Relaxed structures: AuLiGa

The amount of Cu in AuLiGa was varied, by putting it in place of one Li atom in cells of 48, 24 and 12 atoms. In each cell the atoms and the lattice relaxed.

Cu substituting for Li in AuLiGa (F-43m), 6.25% Cu, relaxed in PBEsol:
{"group": "I-43m", "cell": {"a": 12.024}, "sites": [["Au", "8c", 0.1233, 0.1233, 0.8767], ["Au", "24g", 0.1252, 0.3746, 0.6254], ["Cu", "2a", 0, 0, 0], ["Ga", "8c", 0.2476, 0.2476, 0.7524], ["Ga", "12d", 0, 0.25, 0.5], ["Ga", "12e", 0, 0, 0.2501], ["Li", "6b", 0, 0, 0.5], ["Li", "24g", 0, 0.25, 0.25]]}

Cu substituting for Li in AuLiGa (F-43m), 12.5% Cu, relaxed in PBEsol:
{"group": "F-43m", "cell": {"a": 11.983}, "sites": [["Au", "16e", 0.1239, 0.1239, 0.1239], ["Au", "16e", 0.1252, 0.1252, 0.6252], ["Cu", "4a", 0, 0, 0], ["Ga", "4c", 0.25, 0.25, 0.25], ["Ga", "4d", 0.25, 0.25, 0.75], ["Ga", "24f", 0, 0, 0.2501], ["Li", "4b", 0, 0, 0.5], ["Li", "24g", 0.0021, 0.25, 0.25]]}

Cu substituting for Li in AuLiGa (F-43m), 25% Cu, relaxed in PBEsol:
{"group": "P-43m", "cell": {"a": 5.984}, "sites": [["Au", "4e", 0.2483, 0.2483, 0.2483], ["Cu", "1a", 0, 0, 0], ["Ga", "1b", 0.5, 0.5, 0.5], ["Ga", "3d", 0, 0, 0.5], ["Li", "3c", 0, 0.5, 0.5]]}
